Relaxed structures: CoNiAl2

In CoNiAl2, every Ni atom was replaced by Cu, Ru or Pt. Each began in the structure of CoNiAl2, and the atoms and the lattice relaxed within its symmetry.

CoNiAl2 (Fm-3m), spin-polarized, relaxed in optB88-vdW (VASP):
{"group": "Fm-3m", "cell": {"a": 5.741}, "sites": [["Al", "8c", 0.25, 0.25, 0.25], ["Co", "4a", 0, 0, 0], ["Ni", "4b", 0, 0, 0.5]]}

CoPtAl2 (Fm-3m), spin-polarized, relaxed in optB88-vdW (VASP):
{"group": "Fm-3m", "cell": {"a": 5.968}, "sites": [["Al", "8c", 0.25, 0.25, 0.25], ["Co", "4b", 0, 0, 0.5], ["Pt", "4a", 0, 0, 0]]}

CoPtAl2 (Fm-3m), spin-polarized, relaxed in r2SCAN (our DFT code):
{"group": "Fm-3m", "cell": {"a": 5.944}, "sites": [["Al", "8c", 0.25, 0.25, 0.25], ["Co", "4a", 0, 0, 0], ["Pt", "4b", 0, 0, 0.5]]}

CoPtAl2 (Fm-3m), held on the lattice of CoNiAl2, spin-polarized, relaxed in PBE (our DFT code):
{"group": "Fm-3m", "cell": {"a": 5.758}, "sites": [["Al", "8c", 0.25, 0.25, 0.25], ["Co", "4a", 0, 0, 0], ["Pt", "4b", 0, 0, 0.5]]}

CoPtAl2 (Fm-3m), held on the lattice of CoNiAl2, spin-polarized, relaxed in r2SCAN (our DFT code):
{"group": "Fm-3m", "cell": {"a": 5.72}, "sites": [["Al", "8c", 0.25, 0.25, 0.25], ["Co", "4a", 0, 0, 0], ["Pt", "4b", 0, 0, 0.5]]}
